Relaxed structures: NaCoO2

The amount of Cl in NaCoO2 was varied, by putting it in place of one O atom in cells of 28, 16 and 8 atoms. In each cell the atoms and the lattice relaxed.

NaCoO2 (R-3m), relaxed in PBE (Quantum ESPRESSO):
{"group": "R-3m", "cell": {"a": 2.93, "c": 15.668}, "sites": [["Co", "3b", 0, 0, 0.5], ["Na", "3a", 0, 0, 0], ["O", "6c", 0, 0, 0.2291]]}

Cl substituting for O in NaCoO2 (R-3m), 7.14% Cl, spin-polarized, relaxed in PBE (Quantum ESPRESSO):
{"group": "R3", "cell": {"a": 7.887, "c": 15.94}, "sites": [["Cl", "3a", 0, 0, 0.7541], ["Co", "3a", 0, 0, 0.5031], ["Co", "9b", 0.0446, 0.2358, 0.1678], ["Co", "9b", 0.1334, 0.7173, 0.5026], ["Na", "3a", 0, 0, 0.0004], ["Na", "9b", 0.0557, 0.2673, 0.6577], ["Na", "9b", 0.1394, 0.7065, 0.0025], ["O", "3a", 0, 0, 0.2294], ["O", "9b", 0.046, 0.2345, 0.441], ["O", "9b", 0.0555, 0.2398, 0.8951], ["O", "9b", 0.1427, 0.7083, 0.7731], ["O", "9b", 0.1487, 0.7209, 0.2311]]}

Cl substituting for O in NaCoO2 (R-3m), 12.5% Cl, spin-polarized, relaxed in PBE (Quantum ESPRESSO) (doubtful: the run may have ended in a false, metastable or unconverged electronic or spin state):
16
Lattice="-3.1176 5.3998 0 -6.1519 0.048 0.0518 -0.0744 3.5569 5.5731" pbc="T T T"
Na -3.137 5.399 0.04
Na -7.622 2.809 0.104
Na -4.691 2.772 0.225
Na -6.189 5.367 0.225
O -6.193 3.635 1.511
O -3.033 3.641 1.777
O -4.607 6.368 1.777
O -7.833 6.288 1.853
Co -3.065 1.84 2.716
Co -6.177 1.956 2.741
Co -7.638 4.488 2.741
Co -4.947 4.354 2.808
O -1.44 2.779 3.719
O -4.777 2.655 3.862
O -6.334 5.351 3.862
Cl -3.261 5.327 4.152

Cl substituting for O in NaCoO2 (R-3m), 25% Cl, spin-polarized, relaxed in PBE (Quantum ESPRESSO) (doubtful: the run may have ended in a false, metastable or unconverged electronic or spin state):
8
Lattice="1.5819 2.7399 0 -1.5819 2.7399 0 0 1.8266 11.4963" pbc="T T T"
O 0 3.653 1.545
Co 0 1.827 2.311
Cl 0 5.48 4.121
Na 0 3.653 6.244
O 0 1.827 7.666
Co 0 5.48 8.752
O 0 3.653 9.803
Na 0 1.827 11.291
